Relaxed structures: WB

In WB, one B atom in 14 was replaced by C, Al or Ga. All runs used one cell of 28 atoms, in which the atoms and the lattice relaxed.

WB (Cmcm), relaxed in SOGGA (VASP):
{"group": "Cmcm", "cell": {"a": 3.147, "b": 8.425, "c": 3.085}, "sites": [["B", "4c", 0, 0.4381, 0.25], ["W", "4c", 0, 0.1448, 0.25]]}

C substituting for B in WB (Cmcm), 1 in 14, relaxed in r2SCAN (our DFT code):
28
Lattice="6.3218 0 3.0848 4.7412 -4.2316 -3.0845 4.7412 4.2316 -3.0845" pbc="T T T"
W 6.316 -1.231 -3.856
W 9.496 -1.214 -3.883
B 7.898 0.507 -3.853
B 11.066 0.542 -3.862
W 4.714 -3.004 -2.308
W 7.93 -3.004 -2.319
B 4.73 -0.536 -2.306
B 7.913 -0.536 -2.32
B 11.065 -0.52 -2.323
B 14.207 -0.533 -2.32
W 6.322 1.189 -2.313
W 9.484 1.219 -2.306
W 12.648 1.219 -2.31
C 6.322 3.824 -2.313
B 9.483 -3.725 -0.771
W 6.327 -1.231 -0.771
W 9.483 -1.23 -0.771
B 1.578 0.542 -0.764
B 4.745 0.507 -0.774
B 7.902 0.511 -0.769
B 11.063 0.511 -0.773
W 7.883 3.011 -0.801
W 3.147 -1.214 -0.743
W 11.082 3.011 -0.741
B 4.758 -0.533 0.778
B 7.901 -0.52 0.781
W 6.317 1.219 0.768
W 9.481 1.219 0.764

C substituting for B in WB (Cmcm), 1 in 14, relaxed in PBEsol (our DFT code):
28
Lattice="6.3004 0 3.0706 4.725 -4.2317 -3.07 4.725 4.2317 -3.07" pbc="T T T"
W 9.477 -1.213 -3.876
W 6.291 -1.236 -3.837
B 7.872 0.5 -3.834
B 11.029 0.554 -3.846
W 4.691 -3 -2.294
W 7.909 -3 -2.31
B 4.709 -0.542 -2.291
B 7.891 -0.542 -2.313
B 11.027 -0.516 -2.312
B 14.156 -0.54 -2.311
W 6.3 1.176 -2.302
W 9.449 1.222 -2.294
W 12.609 1.219 -2.297
C 6.3 3.852 -2.302
B 9.45 -3.733 -0.767
W 6.31 -1.236 -0.768
W 9.45 -1.231 -0.767
B 4.728 0.5 -0.771
B 7.876 0.51 -0.764
B 11.025 0.51 -0.77
B 1.571 0.554 -0.759
W 7.843 3.01 -0.807
W 3.123 -1.213 -0.729
W 11.058 3.01 -0.727
B 4.745 -0.54 0.777
B 7.874 -0.516 0.778
W 6.291 1.219 0.763
W 9.452 1.222 0.76

C substituting for B in WB (Cmcm), 1 in 14, relaxed in SOGGA (VASP):
28
Lattice="6.2891 0 3.0732 4.7166 -4.2187 -3.0727 4.7166 4.2187 -3.0727" pbc="T T T"
W 9.457 -1.209 -3.874
W 6.282 -1.23 -3.839
B 7.858 0.506 -3.838
B 11.008 0.55 -3.846
W 4.692 -2.996 -2.297
W 7.886 -2.996 -2.311
B 4.703 -0.539 -2.295
B 7.875 -0.539 -2.313
B 11.006 -0.52 -2.312
B 14.132 -0.537 -2.311
W 6.289 1.182 -2.304
W 9.434 1.22 -2.296
W 12.583 1.215 -2.3
C 6.289 3.808 -2.304
B 9.433 -3.714 -0.768
W 6.296 -1.23 -0.77
W 9.433 -1.227 -0.768
B 1.569 0.55 -0.763
B 4.719 0.506 -0.771
B 7.862 0.513 -0.766
B 11.005 0.513 -0.769
W 7.832 3.003 -0.804
W 3.121 -1.209 -0.735
W 11.034 3.003 -0.732
B 4.735 -0.537 0.776
B 7.86 -0.52 0.776
W 6.283 1.215 0.764
W 9.433 1.22 0.761

C substituting for B in WB (Cmcm), 1 in 14, relaxed in HSE06 (our DFT code):
28
Lattice="6.3024 0 3.0855 4.7265 -4.2107 -3.0848 4.7265 4.2107 -3.0848" pbc="T T T"
W 6.298 -1.224 -3.853
W 9.468 -1.206 -3.884
B 7.875 0.508 -3.853
B 11.03 0.541 -3.858
W 4.706 -2.995 -2.31
W 7.898 -2.995 -2.316
B 4.716 -0.532 -2.307
B 7.888 -0.532 -2.32
B 11.03 -0.52 -2.321
B 14.163 -0.532 -2.319
W 6.302 1.191 -2.313
W 9.456 1.215 -2.303
W 12.608 1.211 -2.312
C 6.302 3.789 -2.313
B 9.453 -3.706 -0.771
W 6.306 -1.224 -0.773
W 9.453 -1.225 -0.771
B 1.574 0.541 -0.769
B 4.73 0.508 -0.774
B 7.877 0.51 -0.769
B 11.029 0.51 -0.772
W 7.858 2.997 -0.803
W 3.136 -1.206 -0.742
W 11.049 2.997 -0.738
B 4.743 -0.532 0.778
B 7.876 -0.52 0.78
W 6.299 1.211 0.771
W 9.45 1.215 0.762

Al substituting for B in WB (Cmcm), 1 in 14, relaxed in r2SCAN (our DFT code):
28
Lattice="6.3686 0 3.1487 4.7761 -4.2604 -3.148 4.7761 4.2604 -3.148" pbc="T T T"
W 6.369 -1.242 -3.976
B 7.957 0.515 -3.929
W 9.478 -1.253 -3.81
B 11.136 0.603 -3.834
W 4.753 -3.008 -2.366
W 7.984 -3.008 -2.356
B 4.811 -0.536 -2.388
W 6.368 1.134 -2.361
W 9.51 1.232 -2.367
Al 6.368 3.606 -2.361
B 7.926 -0.536 -2.334
B 11.136 -0.497 -2.338
B 14.38 -0.516 -2.339
W 12.755 1.247 -2.346
W 3.258 -1.253 -0.911
B 1.6 0.603 -0.887
W 11.073 3.021 -0.921
B 9.552 -3.736 -0.786
W 9.552 -1.211 -0.786
B 4.78 0.515 -0.792
B 7.953 0.537 -0.779
B 11.152 0.537 -0.794
W 6.367 -1.242 -0.746
W 8.032 3.021 -0.652
B 4.725 -0.516 0.766
B 7.969 -0.497 0.765
W 6.35 1.247 0.773
W 9.595 1.232 0.794

Al substituting for B in WB (Cmcm), 1 in 14, relaxed in PBEsol (our DFT code):
28
Lattice="6.3512 0 3.1381 4.7626 -4.2534 -3.1365 4.7626 4.2534 -3.1365" pbc="T T T"
W 6.353 -1.241 -3.967
B 7.936 0.514 -3.916
W 9.449 -1.253 -3.79
B 11.104 0.606 -3.821
W 4.741 -3 -2.361
B 4.8 -0.536 -2.381
W 6.35 1.132 -2.352
W 9.481 1.231 -2.356
Al 6.35 3.596 -2.352
W 7.96 -3 -2.343
B 7.9 -0.536 -2.323
B 11.105 -0.494 -2.331
B 14.347 -0.517 -2.33
W 12.722 1.246 -2.339
W 3.252 -1.253 -0.914
B 1.597 0.606 -0.883
W 11.039 3.013 -0.922
B 9.526 -3.731 -0.783
W 9.526 -1.209 -0.783
B 4.765 0.514 -0.788
B 7.929 0.537 -0.773
B 11.123 0.537 -0.793
W 6.347 -1.241 -0.737
W 8.013 3.013 -0.643
B 4.705 -0.517 0.764
B 7.947 -0.494 0.766
W 6.33 1.246 0.773
W 9.571 1.231 0.79

Al substituting for B in WB (Cmcm), 1 in 14, relaxed in SOGGA (VASP):
28
Lattice="6.3391 0 3.1372 4.7537 -4.2463 -3.1358 4.7537 4.2463 -3.1358" pbc="T T T"
W 6.343 -1.238 -3.965
B 7.922 0.517 -3.916
W 9.433 -1.25 -3.791
B 11.083 0.606 -3.822
W 4.734 -2.995 -2.361
B 4.791 -0.538 -2.381
W 6.338 1.132 -2.351
W 9.463 1.228 -2.355
Al 6.338 3.59 -2.351
W 7.943 -2.995 -2.342
B 7.885 -0.538 -2.322
B 11.084 -0.498 -2.331
B 14.321 -0.519 -2.331
W 12.698 1.243 -2.339
W 3.244 -1.25 -0.912
B 1.594 0.606 -0.881
W 11.02 3.008 -0.921
B 9.508 -3.722 -0.783
W 9.508 -1.207 -0.783
B 4.755 0.517 -0.787
B 7.914 0.538 -0.772
B 11.102 0.538 -0.794
W 6.334 -1.238 -0.738
W 7.996 3.008 -0.645
B 4.695 -0.519 0.765
B 7.932 -0.498 0.766
W 6.318 1.243 0.774
W 9.553 1.228 0.79

Al substituting for B in WB (Cmcm), 1 in 14, relaxed in HSE06 (our DFT code):
28
Lattice="6.3505 0 3.1488 4.762 -4.2439 -3.1471 4.762 4.2439 -3.1471" pbc="T T T"
W 6.349 -1.238 -3.981
B 7.933 0.51 -3.928
W 9.454 -1.25 -3.803
B 11.103 0.6 -3.832
W 4.738 -2.998 -2.36
W 7.961 -2.998 -2.36
B 4.799 -0.537 -2.386
W 6.35 1.127 -2.36
W 9.478 1.228 -2.371
Al 6.35 3.589 -2.36
B 7.9 -0.537 -2.334
B 11.102 -0.492 -2.335
B 14.341 -0.516 -2.337
W 12.718 1.246 -2.342
W 3.246 -1.25 -0.917
B 1.596 0.6 -0.888
W 11.044 3.012 -0.926
B 9.525 -3.72 -0.786
W 9.525 -1.204 -0.786
B 4.767 0.51 -0.792
B 7.931 0.539 -0.778
B 11.119 0.539 -0.793
W 6.35 -1.238 -0.739
W 8.006 3.012 -0.645
B 4.709 -0.516 0.766
B 7.947 -0.492 0.764
W 6.331 1.246 0.771
W 9.571 1.228 0.8

Ga substituting for B in WB (Cmcm), 1 in 14, relaxed in r2SCAN (our DFT code):
28
Lattice="6.3893 0 3.1486 4.7908 -4.257 -3.1461 4.7908 4.257 -3.1461" pbc="T T T"
W 6.389 -1.244 -3.981
B 7.976 0.512 -3.927
W 9.491 -1.255 -3.796
B 11.168 0.611 -3.822
W 4.749 -2.999 -2.365
W 8.027 -2.999 -2.353
B 4.833 -0.537 -2.389
W 6.388 1.125 -2.359
W 9.536 1.231 -2.361
Ga 6.388 3.596 -2.359
B 7.943 -0.537 -2.329
B 11.17 -0.495 -2.342
B 14.425 -0.518 -2.335
W 12.795 1.251 -2.346
W 3.285 -1.255 -0.922
B 1.608 0.611 -0.896
W 11.094 3.017 -0.93
B 9.583 -3.731 -0.785
W 9.583 -1.208 -0.785
B 4.8 0.512 -0.791
B 7.977 0.535 -0.774
B 11.189 0.535 -0.795
W 6.387 -1.244 -0.737
W 8.072 3.017 -0.64
B 4.74 -0.518 0.766
B 7.995 -0.495 0.773
W 9.629 1.231 0.792
W 6.37 1.251 0.776

Ga substituting for B in WB (Cmcm), 1 in 14, relaxed in PBEsol (our DFT code):
28
Lattice="6.371 0 3.1373 4.7768 -4.2501 -3.1343 4.7768 4.2501 -3.1343" pbc="T T T"
W 6.373 -1.243 -3.97
B 7.954 0.512 -3.913
W 9.463 -1.255 -3.778
B 11.136 0.614 -3.808
W 4.738 -2.992 -2.36
B 4.821 -0.537 -2.382
W 9.506 1.23 -2.351
W 8.001 -2.992 -2.339
B 7.918 -0.537 -2.318
B 11.138 -0.493 -2.335
B 14.389 -0.519 -2.326
W 6.369 1.124 -2.35
W 12.761 1.249 -2.339
Ga 6.369 3.588 -2.35
W 3.276 -1.255 -0.922
B 1.603 0.614 -0.892
W 11.06 3.009 -0.929
B 9.555 -3.727 -0.781
W 9.555 -1.207 -0.781
B 4.785 0.512 -0.787
B 7.952 0.535 -0.768
B 11.158 0.535 -0.795
W 6.366 -1.243 -0.729
W 8.049 3.009 -0.633
B 4.721 -0.519 0.764
B 7.972 -0.493 0.773
W 6.349 1.249 0.777
W 9.603 1.23 0.788

Ga substituting for B in WB (Cmcm), 1 in 14, relaxed in SOGGA (VASP):
28
Lattice="6.3592 0 3.136 4.7682 -4.2429 -3.1333 4.7682 4.2429 -3.1333" pbc="T T T"
W 6.363 -1.239 -3.968
B 7.941 0.516 -3.912
W 9.447 -1.251 -3.78
B 11.116 0.612 -3.81
W 4.731 -2.986 -2.36
B 4.812 -0.539 -2.381
W 7.985 -2.986 -2.338
B 7.904 -0.539 -2.317
B 11.118 -0.498 -2.335
B 14.364 -0.521 -2.327
W 6.358 1.124 -2.349
W 9.489 1.227 -2.35
W 12.738 1.246 -2.34
Ga 6.358 3.584 -2.349
W 3.269 -1.251 -0.919
B 1.6 0.612 -0.888
W 11.042 3.003 -0.927
B 9.538 -3.718 -0.781
W 9.538 -1.205 -0.781
B 4.775 0.516 -0.786
B 7.938 0.537 -0.767
B 11.137 0.537 -0.795
W 6.353 -1.239 -0.731
W 8.034 3.003 -0.636
B 4.711 -0.521 0.764
B 7.957 -0.498 0.773
W 6.337 1.246 0.777
W 9.586 1.227 0.787

Ga substituting for B in WB (Cmcm), 1 in 14, relaxed in HSE06 (our DFT code):
28
Lattice="6.3711 0 3.1497 4.777 -4.2408 -3.1471 4.777 4.2408 -3.1471" pbc="T T T"
W 6.37 -1.24 -3.994
B 7.953 0.507 -3.928
W 9.466 -1.252 -3.789
B 11.135 0.611 -3.82
W 4.735 -2.988 -2.362
W 8.004 -2.988 -2.357
B 4.823 -0.54 -2.39
W 6.37 1.114 -2.36
W 9.504 1.229 -2.365
Ga 6.37 3.577 -2.36
B 7.916 -0.54 -2.33
B 11.135 -0.489 -2.341
B 14.389 -0.518 -2.336
W 12.76 1.25 -2.345
W 3.274 -1.252 -0.93
B 1.605 0.611 -0.899
W 11.064 3.009 -0.939
B 9.555 -3.716 -0.785
W 9.555 -1.204 -0.785
B 4.787 0.507 -0.792
B 7.954 0.536 -0.773
B 11.156 0.536 -0.796
W 6.369 -1.24 -0.726
W 8.046 3.009 -0.63
B 4.722 -0.518 0.766
B 7.975 -0.489 0.772
W 9.606 1.229 0.795
W 6.351 1.25 0.775
